Relaxed structures: TaW3Mo2N6

The amount of Cr in TaW3Mo2N6 was varied, by putting it in place of one Mo atom (site 1 of 2) in cells of 48 and 24 atoms. In each cell the atoms and the lattice relaxed.

TaW3Mo2N6 (P3m1), relaxed in PBEsol (our DFT code):
{"group": "P3m1", "cell": {"a": 2.94, "c": 18.822}, "sites": [["Mo", "1a", 0, 0, 0.283], ["Mo", "1a", 0, 0, 0.6154], ["N", "1a", 0, 0, 0.1777], ["N", "1a", 0, 0, 0.5101], ["N", "1a", 0, 0, 0.8425], ["N", "1c", "2/3", "1/3", 0.0122], ["N", "1c", "2/3", "1/3", 0.3432], ["N", "1c", "2/3", "1/3", 0.6749], ["Ta", "1a", 0, 0, 0.9482], ["W", "1c", "2/3", "1/3", 0.1159], ["W", "1c", "2/3", "1/3", 0.4476], ["W", "1c", "2/3", "1/3", 0.7792]]}

Cr substituting for Mo (site 1 of 2) in TaW3Mo2N6 (P3m1), 25% Cr, spin-polarized, relaxed in PBEsol (our DFT code):
24
Lattice="2.9605 0 0 -1.4802 2.5638 0 0 0 36.8757" pbc="T T T"
N 1.48 0.855 0.39
W 1.48 0.855 2.335
N 0 0 3.519
Cr 0 0 5.411
N 1.48 0.855 6.048
W 1.48 0.855 8.034
N 0 0 9.215
Mo 0 0 11.193
N 1.48 0.855 12.267
W 1.48 0.855 14.228
N 0 0 15.411
Ta 0 0 17.399
N 1.48 0.855 18.577
W 1.48 0.855 20.527
N 0 0 21.683
Mo 0 0 23.665
N 1.48 0.855 24.768
W 1.48 0.855 26.73
N 0 0 27.897
Mo 0 0 29.881
N 1.48 0.855 30.97
W 1.48 0.855 32.928
N 0 0 34.112
Ta 0 0 36.102

Cr substituting for Mo (site 1 of 2) in TaW3Mo2N6 (P3m1), 25% Cr, spin-polarized, relaxed in r2SCAN (VASP):
24
Lattice="2.9882 0 0 -1.4941 2.5879 0 0 0 37.0124" pbc="T T T"
N 1.494 0.863 0.367
W 1.494 0.863 2.323
N 0 0 3.501
Cr 0 0 5.435
N 1.494 0.863 6.083
W 1.494 0.863 8.086
N 0 0 9.277
Mo 0 0 11.255
N 1.494 0.863 12.318
W 1.494 0.863 14.29
N 0 0 15.488
Ta 0 0 17.474
N 1.494 0.863 18.637
W 1.494 0.863 20.602
N 0 0 21.769
Mo 0 0 23.757
N 1.494 0.863 24.853
W 1.494 0.863 26.825
N 0 0 28.002
Mo 0 0 29.992
N 1.494 0.863 31.068
W 1.494 0.863 33.037
N 0 0 34.235
Ta 0 0 36.222
